Relaxed structures from a DFT study of K on Si's site in Si3N4 (P31c)

They can include metastable forms and reference structures, such as a clean host or a free molecule. Learned potentials proposed many of the starting structures, and made any amorphous part.

A periodic cell (KN48Si35, net moment 1 μB), relaxed in DD-RSH-CAM:
84
Lattice="3.8763 -6.7139 5.6197 -7.7525 0 5.6197 -3.8763 -6.7139 -5.6197" pbc="T T T"
N -3.853 -6.698 -4.02
N -2.66 -8.848 -2.636
N -6.338 -6.681 -2.601
N -2.629 -4.557 -2.627
N -1.547 -11.243 -1.454
N -4.97 -9.289 -1.255
N -8.805 -6.384 -1.259
N -1.149 -6.417 -1.316
N -1.135 -2.635 -1.253
Si -3.491 -8.312 -1.225
N -3.922 -6.646 -1.223
Si -5.539 -6.123 -1.17
Si -2.626 -5.526 -1.206
N -5.611 -4.384 -1.177
Si -6.186 -9.561 -0.018
Si -0.905 -7.535 -0.031
Si -7.997 -7.261 -0.003
Si -2.282 -2.877 0.02
K -3.479 -10.983 0.126
N -2.403 -8.461 0.117
Si -5.211 -3.259 0.063
N -6.343 -6.767 0.202
N -2.698 -4.553 0.208
N -5.507 -9.032 1.517
N -8.782 -7.015 1.525
N -1.655 -2.298 1.542
Si 0.332 -11.708 1.605
Si -10.307 -7.841 1.61
Si -5.521 -7.284 1.632
N -1.111 -6.938 1.584
N -5.027 -4.079 1.575
Si -1.614 -0.556 1.625
Si -2.602 -7.773 1.699
N -3.922 -6.67 1.678
Si -3.553 -4.986 1.657
N -1.093 -10.806 1.816
N 0.04 -4.473 2.531
N -3.86 -11.188 2.593
N -7.742 -4.52 2.558
Si -4.106 -12.886 2.848
Si -5.214 -10.14 2.839
Si -7.995 -6.197 2.839
Si -0.19 -6.166 2.795
Si -6.182 -3.856 2.837
Si 1.652 -3.849 2.828
Si -9.057 -3.458 2.843
Si -1.289 -3.422 2.814
Si -2.321 -10.51 2.944
N -6.476 -11.303 2.995
N -2.702 -8.836 3.032
N 1.395 -6.823 2.989
N -6.351 -6.72 3.013
N -2.591 -4.57 3.025
N -6.536 -2.164 3.023
Si -6.481 -12.266 4.433
N -4.957 -9.36 4.36
N -3.843 -6.694 4.443
N -0.994 -6.385 4.358
Si -5.505 -6.204 4.42
Si 2.292 -6.158 4.35
Si -2.536 -5.57 4.439
N -5.574 -4.457 4.362
Si -3.537 -8.389 4.475
Si -7.411 -1.718 4.451
N 0.014 -8.96 5.348
N -3.876 -2.229 5.292
N -7.129 -8.213 5.403
Si -0.202 -7.287 5.62
Si -5.213 -3.29 5.596
Si -6.073 -9.557 5.66
N -6.252 -7.061 5.743
N -6.614 -11.19 5.787
N -2.585 -8.784 5.845
N 1.448 -6.746 5.801
N -2.629 -4.551 5.825
N -6.469 -2.12 5.816
N -5.02 -4.097 7.095
N -5.408 -9.083 7.178
N -1.011 -6.994 7.157
Si -3.558 -4.996 7.248
Si -2.544 -7.823 7.282
Si -5.471 -7.369 7.273
N -3.862 -6.701 7.265
N -3.839 -6.753 10.056

A periodic cell (KN48Si35, charge -1), relaxed in DD-RSH-CAM:
84
Lattice="3.8763 -6.7139 5.6197 -7.7525 0 5.6197 -3.8763 -6.7139 -5.6197" pbc="T T T"
N -3.848 -6.695 -4.016
N -2.665 -8.853 -2.641
N -6.348 -6.707 -2.588
N -2.617 -4.564 -2.629
N -1.53 -11.26 -1.502
N -4.959 -9.304 -1.256
N -8.81 -6.397 -1.251
N -1.144 -6.415 -1.317
N -1.13 -2.639 -1.254
Si -3.491 -8.305 -1.229
N -3.926 -6.642 -1.226
Si -5.543 -6.114 -1.17
Si -2.626 -5.521 -1.219
N -5.631 -4.39 -1.157
Si -6.169 -9.565 -0.011
Si -0.902 -7.53 -0.033
Si -7.991 -7.268 -0.002
Si -2.281 -2.877 0.02
N -2.402 -8.437 0.105
Si -5.217 -3.272 0.058
K -3.385 -10.959 0.161
N -6.338 -6.776 0.205
N -2.689 -4.557 0.212
N -5.503 -9.034 1.525
N -8.77 -7.028 1.528
N -1.656 -2.292 1.542
Si 0.229 -11.647 1.621
Si -10.311 -7.83 1.61
Si -5.516 -7.288 1.633
N -1.11 -6.94 1.586
N -5.018 -4.079 1.581
Si -1.606 -0.535 1.624
N -1.207 -10.893 1.702
Si -2.597 -7.786 1.701
N -3.917 -6.674 1.682
Si -3.546 -4.991 1.657
N 0.04 -4.478 2.515
N -3.859 -11.193 2.614
N -7.731 -4.518 2.554
Si -5.194 -10.154 2.846
Si -7.996 -6.193 2.836
Si -0.187 -6.17 2.794
Si -6.175 -3.856 2.836
Si 1.65 -3.854 2.807
Si -9.063 -3.472 2.841
Si -1.283 -3.422 2.806
Si -4.105 -12.876 2.856
Si -2.248 -10.541 2.888
N -6.471 -11.306 3.002
N -2.693 -8.849 3.026
N 1.391 -6.838 2.987
N -6.348 -6.719 3.013
N -2.586 -4.571 3.029
N -6.528 -2.164 3.022
Si 2.293 -6.164 4.345
N -4.962 -9.351 4.36
N -3.834 -6.701 4.441
N -0.988 -6.387 4.358
Si -5.495 -6.211 4.419
Si -2.529 -5.575 4.442
N -5.566 -4.46 4.36
Si -7.409 -1.718 4.449
Si -6.483 -12.259 4.455
Si -3.526 -8.406 4.464
N 0.011 -8.967 5.348
N -3.863 -2.237 5.287
N -7.124 -8.207 5.405
Si -0.202 -7.293 5.623
Si -5.205 -3.288 5.59
Si -6.076 -9.563 5.661
N -6.247 -7.055 5.745
N -6.607 -11.186 5.801
N -2.583 -8.786 5.846
N 1.446 -6.766 5.786
N -2.625 -4.553 5.827
N -6.461 -2.117 5.811
N -5.014 -4.101 7.081
N -5.402 -9.087 7.178
N -1.009 -6.997 7.161
Si -2.541 -7.822 7.278
Si -5.469 -7.376 7.273
N -3.863 -6.703 7.267
Si -3.551 -4.998 7.257
N -3.838 -6.755 10.055

A periodic cell (KN48Si35, charge -2, net moment 1 μB), relaxed in DD-RSH-CAM:
84
Lattice="3.8763 -6.7139 5.6197 -7.7525 0 5.6197 -3.8763 -6.7139 -5.6197" pbc="T T T"
N -3.848 -6.715 -4.006
N -2.666 -8.851 -2.64
N -6.343 -6.708 -2.582
N -2.601 -4.577 -2.616
N -1.517 -11.276 -1.504
N -8.792 -6.416 -1.257
N -1.081 -6.381 -1.306
N -1.135 -2.64 -1.267
N -4.949 -9.291 -1.242
Si -3.445 -8.293 -1.196
N -3.905 -6.628 -1.233
Si -5.521 -6.109 -1.169
Si -2.58 -5.535 -1.199
N -5.637 -4.384 -1.155
Si -6.158 -9.56 -0.001
Si -0.589 -7.456 -0.017
Si -7.969 -7.262 0.006
Si -2.279 -2.878 0.02
N -2.378 -8.409 0.1
Si -5.224 -3.262 0.054
K -3.349 -10.935 0.164
N -6.316 -6.768 0.213
N -2.672 -4.555 0.223
N -5.511 -9.026 1.541
N -8.76 -7.025 1.53
N -1.656 -2.298 1.546
Si 0.247 -11.679 1.637
Si -10.301 -7.834 1.615
N -1.04 -6.968 1.598
N -5.009 -4.065 1.575
Si -1.604 -0.542 1.632
N -1.191 -10.923 1.725
Si -2.548 -7.787 1.65
Si -5.492 -7.271 1.654
N -3.887 -6.665 1.695
Si -3.54 -4.986 1.664
N -7.736 -4.481 2.512
N 0.047 -4.471 2.542
N -3.858 -11.189 2.618
Si -7.984 -6.164 2.826
Si -0.175 -6.165 2.819
Si -6.174 -3.84 2.822
Si 1.663 -3.841 2.823
Si -9.086 -3.444 2.804
Si -1.273 -3.415 2.829
Si -4.1 -12.876 2.854
Si -2.244 -10.527 2.888
Si -5.203 -10.153 2.855
N -6.46 -11.335 3.01
N -2.695 -8.834 3.017
N 1.389 -6.848 3.011
N -6.334 -6.672 3.016
N -2.583 -4.567 3.039
N -6.542 -2.152 3.009
Si 2.299 -6.176 4.342
N -5.559 -4.41 4.343
N -4.979 -9.351 4.369
N -1.003 -6.385 4.372
Si -7.412 -1.725 4.444
Si -6.468 -12.296 4.465
Si -3.546 -8.396 4.453
N -3.878 -6.694 4.468
Si -5.553 -6.166 4.485
Si -2.553 -5.577 4.453
N -7.538 -8.835 5.088
N -3.848 -2.226 5.292
N 0.011 -8.963 5.351
Si -6.148 -9.628 5.626
Si -0.205 -7.288 5.628
Si -5.195 -3.271 5.592
N -6.536 -11.29 5.843
N -2.592 -8.776 5.839
N -6.399 -6.801 5.81
N 1.447 -6.768 5.795
N -2.63 -4.55 5.837
N -6.457 -2.111 5.807
N -5.51 -9.054 7.136
N -5.003 -4.067 7.093
Si -5.553 -7.319 7.205
N -1.018 -6.996 7.163
Si -2.568 -7.807 7.271
N -3.895 -6.7 7.258
Si -3.563 -4.998 7.268
N -3.838 -6.771 10.056

A periodic cell (KN48Si35, charge -3), relaxed in DD-RSH-CAM:
84
Lattice="3.8763 -6.7139 5.6197 -7.7525 0 5.6197 -3.8763 -6.7139 -5.6197" pbc="T T T"
N -3.837 -6.721 -4.012
N -2.688 -8.852 -2.628
N -6.336 -6.71 -2.58
N -2.578 -4.587 -2.619
N -1.524 -11.294 -1.504
N -5.017 -9.289 -1.286
N -8.786 -6.41 -1.253
N -1.013 -6.352 -1.271
N -1.126 -2.64 -1.285
Si -3.501 -8.329 -1.165
N -3.882 -6.627 -1.239
Si -5.499 -6.101 -1.173
Si -2.54 -5.553 -1.192
N -5.632 -4.378 -1.152
Si -6.167 -9.55 -0.007
Si -0.215 -7.32 -0.019
Si -7.956 -7.248 0.011
Si -5.218 -3.256 0.05
Si -2.269 -2.877 0.004
K -3.422 -11.008 0.146
N -2.718 -8.634 0.209
N -6.3 -6.756 0.216
N -2.658 -4.552 0.217
N -8.743 -7.025 1.544
N -1.016 -6.978 1.529
N -1.653 -2.296 1.529
Si 0.256 -11.68 1.63
N -5.557 -9.024 1.554
Si -10.293 -7.837 1.634
Si -2.534 -7.828 1.6
N -4.99 -4.055 1.57
Si -1.596 -0.537 1.63
N -1.203 -10.978 1.738
Si -5.468 -7.273 1.656
N -3.868 -6.659 1.706
Si -3.526 -4.994 1.655
N -7.715 -4.468 2.493
N 0.046 -4.477 2.54
N -3.858 -11.173 2.617
Si -7.962 -6.15 2.833
Si -0.18 -6.181 2.79
Si -6.158 -3.821 2.811
Si 1.663 -3.832 2.842
Si -9.08 -3.437 2.769
Si -1.281 -3.417 2.81
Si -4.087 -12.86 2.861
Si -2.243 -10.514 2.883
Si -5.205 -10.135 2.868
N -6.452 -11.332 3.01
N -2.648 -8.816 3.041
N 1.387 -6.866 3.012
N -6.302 -6.644 3.023
N -2.576 -4.575 3.029
N -6.522 -2.135 3.009
Si 2.3 -6.185 4.339
N -5.525 -4.375 4.329
N -4.984 -9.33 4.37
Si -3.543 -8.399 4.449
N -0.995 -6.391 4.358
Si -2.537 -5.575 4.446
Si -7.406 -1.722 4.443
Si -6.464 -12.281 4.474
N -3.853 -6.687 4.475
Si -5.496 -6.117 4.474
N -7.621 -8.829 5.145
N 0.02 -8.966 5.335
N -3.852 -2.209 5.289
Si -6.261 -9.577 5.589
Si -0.196 -7.295 5.618
Si -5.188 -3.25 5.6
N -2.582 -8.768 5.843
N 1.455 -6.781 5.789
N -2.628 -4.543 5.831
N -6.46 -2.108 5.815
N -6.519 -11.291 5.851
N -6.316 -6.614 5.873
N -5.503 -9.033 7.113
N -4.99 -4.038 7.105
Si -5.51 -7.307 7.223
N -0.998 -6.984 7.158
Si -2.547 -7.796 7.268
N -3.868 -6.686 7.27
Si -3.556 -4.98 7.272
N -3.83 -6.77 10.054
